Relaxed structures: Mg2SnGeO6

In Mg2SnGeO6, one Sn atom in 4 was replaced by Al, Sb or Bi. All runs used one cell of 40 atoms, in which the atoms and the lattice relaxed.

Al substituting for Sn in Mg2SnGeO6 (R3), 1 in 4, spin-polarized, relaxed in PBE (Quantum ESPRESSO):
{"group": "R3", "cell": {"a": 10.277, "c": 14.016}, "sites": [["Al", "3a", 0, 0, 0.8448], ["Ge", "3a", 0, 0, 0.1523], ["Ge", "9b", 0.171, 0.3429, 0.4854], ["Mg", "3a", 0, 0, 0.3595], ["Mg", "3a", 0, 0, 0.6458], ["Mg", "9b", 0.0013, 0.4989, 0.3593], ["Mg", "9b", 0.0072, 0.506, 0.6407], ["O", "9b", 0.0009, 0.1862, 0.4205], ["O", "9b", 0.0165, 0.6685, 0.086], ["O", "9b", 0.0183, 0.1688, 0.0863], ["O", "9b", 0.0232, 0.3367, 0.5804], ["O", "9b", 0.0242, 0.8334, 0.5808], ["O", "9b", 0.1478, 0.1448, 0.2461], ["O", "9b", 0.1562, 0.0104, 0.7547], ["O", "9b", 0.174, 0.1552, 0.9067], ["Sn", "9b", 0.1672, 0.3352, 0.1855]]}

Sb substituting for Sn in Mg2SnGeO6 (R3), 1 in 4, spin-polarized, relaxed in PBE (Quantum ESPRESSO):
{"group": "R3", "cell": {"a": 10.41, "c": 14.018}, "sites": [["Ge", "3a", 0, 0, 0.1507], ["Ge", "9b", 0.003, 0.5025, 0.1516], ["Mg", "3a", 0, 0, 0.3585], ["Mg", "3a", 0, 0, 0.6429], ["Mg", "9b", 0.0012, 0.5019, 0.359], ["Mg", "9b", 0.1673, 0.3363, 0.9756], ["O", "9b", 0.0179, 0.1685, 0.0854], ["O", "9b", 0.0206, 0.8369, 0.5787], ["O", "9b", 0.0208, 0.6697, 0.0854], ["O", "9b", 0.0232, 0.3348, 0.5791], ["O", "9b", 0.1448, 0.1438, 0.2452], ["O", "9b", 0.15, 0.4813, 0.0854], ["O", "9b", 0.1543, 0.6871, 0.5787], ["O", "9b", 0.1646, 0.0178, 0.754], ["Sb", "3a", 0, 0, 0.8569], ["Sn", "9b", 0.0002, 0.4997, 0.8522]]}

Bi substituting for Sn in Mg2SnGeO6 (R3), 1 in 4, spin-polarized, relaxed in PBE (Quantum ESPRESSO):
{"group": "R3", "cell": {"a": 10.446, "c": 14.015}, "sites": [["Bi", "3a", 0, 0, 0.8644], ["Ge", "3a", 0, 0, 0.1505], ["Ge", "9b", 0.0048, 0.5031, 0.1507], ["Mg", "3a", 0, 0, 0.3588], ["Mg", "3a", 0, 0, 0.645], ["Mg", "9b", 0.003, 0.5026, 0.3594], ["Mg", "9b", 0.169, 0.3397, 0.976], ["O", "9b", 0.0005, 0.8566, 0.2449], ["O", "9b", 0.018, 0.1681, 0.0847], ["O", "9b", 0.0201, 0.8389, 0.5778], ["O", "9b", 0.0218, 0.6698, 0.0855], ["O", "9b", 0.0232, 0.3354, 0.5781], ["O", "9b", 0.1461, 0.688, 0.5808], ["O", "9b", 0.1515, 0.4815, 0.0849], ["O", "9b", 0.1696, 0.0208, 0.752], ["Sn", "9b", 0.1666, 0.3336, 0.1855]]}
